Cubic HfAuCuZn from first principles

The starting structure is a calculated one from the Alexandria database (agm001341668).

Method
r2SCAN: meta-GGA DFT (VASP), gave the structure
PBEsol: plane-wave DFT (VASP), relaxed for itself
PET-OMat-S: machine-learned potential, relaxed for itself

Computing times, on virtual CPUs of a shared Intel Xeon server
Method | k-points | One run
r2SCAN (VASP) | 10×10×10 | not given
r2SCAN (GPAW) | 10×10×10 | 3.5 min on 4 CPUs
PBEsol (VASP) | 10×10×10 | not given
OFR2 (VASP) | 10×10×10 | not given
MVS (VASP) | 10×10×10 | not given
PET-OMat-S | n/a | under 1 s on 1 CPU
One run is the wall time to compute the 4-atom cell from scratch, at fixed geometry with those k-points, plus any analysis of its bands, orbitals and charges, which differs between methods.

The Fermi velocity is from interpolated bands, which at times puts it 10 to 20% too low. The density of states is a broadened average over interpolated bands, and can be 20% or more from the value at the Fermi level itself.

Structure
Cubic, F-43m (No. 216), with a = 6.343 Å
Cu 4c (1/4, 1/4, 1/4)
Zn 4b (0, 0, 1/2)
Hf 4a (0, 0, 0)
Au 4d (1/4, 1/4, 3/4)

Properties
Formation energy (eV/atom): r2SCAN gives −0.335, PBEsol gives −0.336, PET-OMat-S gives −0.323
Volume per atom (Å³): r2SCAN gives 15.95, PBEsol gives 15.70, PET-OMat-S gives 16.37
Bulk modulus (GPa): PBEsol gives 153, PET-OMat-S gives 132
Density of states at E_F (states/eV per atom): r2SCAN gives 0.34, PBEsol gives 0.35
Shear modulus (GPa): PBEsol gives 26, PET-OMat-S gives 22
Highest phonon at Γ (cm⁻¹): PBEsol gives 155, PET-OMat-S gives 148
Mean Fermi velocity (10⁵ m/s): r2SCAN gives 6.3, PBEsol gives 6.0

It has no band gap in r2SCAN.

Stability
At 0 K, PBEsol finds no imaginary vibration at the zone centre, though PET-OMat-S finds a vibration that is very soft or unstable.